Relaxed structures: Sr2Zn7In

One point defect at a time was put into Sr2Zn7In: Zn vacancy (site 1 of 5); Sr vacancy. The perfect cell has 30 atoms. Its lattice was held, and the atoms relaxed.

Sr2Zn7In (P-4m2), relaxed in r2SCAN:
{"group": "P-4m2", "cell": {"a": 4.383, "c": 10.871}, "sites": [["In", "1d", 0, 0, 0.5], ["Sr", "2g", 0, 0.5, 0.7589], ["Zn", "1a", 0, 0, 0], ["Zn", "1b", 0.5, 0.5, 0], ["Zn", "1c", 0.5, 0.5, 0.5], ["Zn", "2g", 0, 0.5, 0.1206], ["Zn", "2g", 0, 0.5, 0.3556]]}

Sr2Zn7In (P-4m2), relaxed in PBEsol:
{"group": "P-4m2", "cell": {"a": 4.337, "c": 10.808}, "sites": [["In", "1d", 0, 0, 0.5], ["Sr", "2g", 0, 0.5, 0.759], ["Zn", "1a", 0, 0, 0], ["Zn", "1b", 0.5, 0.5, 0], ["Zn", "1c", 0.5, 0.5, 0.5], ["Zn", "2g", 0, 0.5, 0.122], ["Zn", "2g", 0, 0.5, 0.3548]]}

Sr2Zn7In (P-4m2), relaxed in r2SCAN+D4:
{"group": "P-4m2", "cell": {"a": 4.365, "c": 10.837}, "sites": [["In", "1d", 0, 0, 0.5], ["Sr", "2g", 0, 0.5, 0.7589], ["Zn", "1a", 0, 0, 0], ["Zn", "1b", 0.5, 0.5, 0], ["Zn", "1c", 0.5, 0.5, 0.5], ["Zn", "2g", 0, 0.5, 0.1208], ["Zn", "2g", 0, 0.5, 0.3554]]}

A neutral Zn vacancy (site 1 of 5) in Sr2Zn7In (P-4m2), 30-atom cell, relaxed in r2SCAN:
{"group": "C222", "cell": {"a": 6.199, "b": 18.597, "c": 10.871}, "sites": [["In", "2d", 0, 0, 0.5], ["In", "4h", 0, 0.3411, 0.5], ["Sr", "4k", 0.25, 0.25, 0.7469], ["Sr", "8l", 0.2474, 0.083, 0.2322], ["Zn", "2b", 0, 0.5, 0], ["Zn", "2c", 0, 0.5, 0.5], ["Zn", "4g", 0, 0.1762, 0], ["Zn", "4g", 0, 0.3228, 0], ["Zn", "4h", 0, 0.1614, 0.5], ["Zn", "4k", 0.25, 0.25, 0.1373], ["Zn", "4k", 0.25, 0.25, 0.3688], ["Zn", "8l", 0.2482, 0.0864, 0.8924], ["Zn", "8l", 0.2497, 0.0801, 0.6531]]}

A neutral Zn vacancy (site 1 of 5) in Sr2Zn7In (P-4m2), 30-atom cell, relaxed in PBEsol:
{"group": "C222", "cell": {"a": 6.134, "b": 18.401, "c": 10.808}, "sites": [["In", "2d", 0, 0, 0.5], ["In", "4h", 0, 0.3413, 0.5], ["Sr", "4k", 0.25, 0.25, 0.747], ["Sr", "8l", 0.2492, 0.0833, 0.2325], ["Zn", "2b", 0, 0.5, 0], ["Zn", "2c", 0, 0.5, 0.5], ["Zn", "4g", 0, 0.1769, 0], ["Zn", "4g", 0, 0.3241, 0], ["Zn", "4h", 0, 0.1614, 0.5], ["Zn", "4k", 0.25, 0.25, 0.1385], ["Zn", "4k", 0.25, 0.25, 0.3685], ["Zn", "8l", 0.2425, 0.0851, 0.8926], ["Zn", "8l", 0.2487, 0.08, 0.6546]]}

A neutral Zn vacancy (site 1 of 5) in Sr2Zn7In (P-4m2), 30-atom cell, relaxed in r2SCAN+D4:
{"group": "C222", "cell": {"a": 6.173, "b": 18.52, "c": 10.837}, "sites": [["In", "2d", 0, 0, 0.5], ["In", "4h", 0, 0.3411, 0.5], ["Sr", "4k", 0.25, 0.25, 0.7471], ["Sr", "8l", 0.2478, 0.083, 0.2321], ["Zn", "2b", 0, 0.5, 0], ["Zn", "2c", 0, 0.5, 0.5], ["Zn", "4g", 0, 0.1763, 0], ["Zn", "4g", 0, 0.3232, 0], ["Zn", "4h", 0, 0.1614, 0.5], ["Zn", "4k", 0.25, 0.25, 0.1373], ["Zn", "4k", 0.25, 0.25, 0.3686], ["Zn", "8l", 0.2467, 0.086, 0.8928], ["Zn", "8l", 0.2494, 0.0801, 0.6536]]}

A neutral Sr vacancy in Sr2Zn7In (P-4m2), 30-atom cell, relaxed in r2SCAN:
29
Lattice="4.3834 4.3834 0 -4.3834 8.7669 0 0 0 10.871" pbc="T T T"
Zn 0.046 0.124 0.016
Zn 2.068 2.147 0.02
Zn -0.046 4.26 0.016
Zn -2.192 6.575 0.022
Zn 2.316 6.62 0.02
Zn 0 8.767 0.022
Zn 2.192 4.383 1.248
Zn -2.184 8.759 1.356
Zn 2.184 8.775 1.356
Sr 0.009 6.565 2.61
Sr -0.009 10.969 2.61
Zn 2.192 4.383 3.755
Zn -2.179 4.37 3.869
Zn -2.204 8.78 3.869
In 0.03 4.374 5.37
In 4.353 4.393 5.37
Zn 2.18 6.565 5.441
Zn -2.18 10.969 5.441
Zn -2.192 6.575 5.486
In 0 8.767 5.455
Zn 0 2.192 6.933
Zn -0.016 6.555 7.039
Zn 0.016 10.979 7.039
Sr 2.192 4.383 8.257
Sr -2.182 8.759 8.252
Sr 2.182 8.775 8.252
Zn 0 2.192 9.438
Zn 0.028 6.548 9.637
Zn -0.028 10.986 9.637

A neutral Sr vacancy in Sr2Zn7In (P-4m2), 30-atom cell, relaxed in PBEsol:
29
Lattice="4.3372 4.3372 0 -4.3372 8.6745 0 0 0 10.8084" pbc="T T T"
Zn 0.034 0.11 0.013
Zn 2.059 2.136 0.017
Zn -0.034 4.227 0.013
Zn -2.169 6.506 0.016
Zn 2.279 6.539 0.017
Zn 0 8.674 0.016
Zn 2.169 4.337 1.275
Zn -2.17 4.34 1.356
Zn -2.167 8.672 1.356
Sr 0.003 6.5 2.593
Sr -0.003 10.849 2.593
Zn 2.169 4.337 3.746
Zn -2.157 4.318 3.836
Zn -2.181 8.694 3.836
In 0.023 4.333 5.347
In 4.315 4.341 5.347
Zn -2.169 6.506 5.445
Zn 2.154 6.498 5.411
In 0 8.674 5.424
Zn -2.154 10.851 5.411
Zn 0 2.169 6.903
Zn -0.017 6.488 7.009
Zn 0.017 10.861 7.009
Sr 2.169 4.337 8.201
Sr -2.16 8.668 8.208
Sr 2.16 8.681 8.208
Zn 0 2.169 9.377
Zn 0.028 6.479 9.556
Zn -0.028 10.87 9.556

A neutral Sr vacancy in Sr2Zn7In (P-4m2), 30-atom cell, relaxed in r2SCAN+D4:
29
Lattice="4.3651 4.3651 0 -4.3651 8.7303 0 0 0 10.8369" pbc="T T T"
Zn 0.044 0.122 0.018
Zn 2.06 2.14 0.023
Zn -0.044 4.243 0.018
Zn -2.183 6.548 0.021
Zn 2.305 6.59 0.023
Zn 0 8.73 0.021
Zn 2.183 4.365 1.249
Zn -2.175 8.723 1.353
Zn 2.175 8.738 1.353
Sr 0.007 6.538 2.602
Sr -0.007 10.922 2.602
Zn 2.183 4.365 3.742
Zn -2.169 4.348 3.853
Zn -2.196 8.747 3.853
Zn 2.193 2.194 5.421
In 0.03 4.354 5.353
In 4.335 4.376 5.353
Zn 2.172 6.537 5.421
In 0 8.73 5.436
Zn -2.183 6.548 5.464
Zn 0 2.183 6.916
Zn -0.014 6.527 7.019
Zn 0.014 10.934 7.019
Sr 2.183 4.365 8.231
Sr -2.172 8.722 8.226
Sr 2.172 8.739 8.226
Zn 0 2.183 9.408
Zn 0.029 6.519 9.603
Zn -0.029 10.941 9.603
